Computed properties of Fe2Co3Au3 (P-4m2)

Fe2Co3Au3 was built from Fe2Co3Cu3 (P-4m2; itself made from Ni3Fe by substitution) by replacing Cu by Au.

How was it computed?
We optimised the atoms and lattice with plane-wave PBE in VASP, keeping the symmetry. We then ran revTPSS (VASP) on the result. For comparison we relaxed it with the machine-learned potential SevenNet-0.

Computing times, on virtual CPUs of a shared server
Method | k-points | One run
PBE (VASP) | 10×10×5 | 2.1 min on 6 CPUs
revTPSS (VASP) | 10×10×5 | 27 min on 12 CPUs
SevenNet-0 | n/a | under 1 s on 1 CPU
One run is the wall time to compute the 8-atom cell from scratch, at fixed geometry with those k-points, plus any analysis of its bands, orbitals and charges, which differs between methods.

The density of states is a broadened average over interpolated bands, and can be 20% or more from the value at the Fermi level itself. The spins were started parallel, and another order may lie lower.

Where are the atoms?
The crystal is tetragonal (P-4m2). Its primitive cell in JSON:
{"lattice_angstrom": [[3.815, 0.0, 0.0], [0.0, 3.815, 0.0], [0.0, 0.0, 7.6272]], "species": ["Fe", "Fe", "Co", "Co", "Co", "Au", "Au", "Au"], "fractional": [[0.0, 0.0, 0.0], [0.0, 0.0, 0.5], [0.5, 0.0, 0.2722], [0.5, 0.5, 0.5], [0.0, 0.5, 0.7278], [0.5, 0.5, 0.0], [0.0, 0.5, 0.2628], [0.5, 0.0, 0.7372]]}

What does the calculation predict?
Formation energy (eV/atom): PBE gives 0.134, SevenNet-0 gives 0.173
Spin moment per atom (μB): PBE gives 1.36, revTPSS gives 1.41
Volume per atom (Å³): PBE gives 13.88, SevenNet-0 gives 13.98
Density of states at E_F (states/eV per atom): PBE gives 0.83, revTPSS gives 0.75

It has no band gap in PBE, and the states at the Fermi level are mainly Co d and Fe d.

What is known of its stability?
At 0 K, SevenNet-0 finds it unstable against strain. In PBE it is unstable against its elements.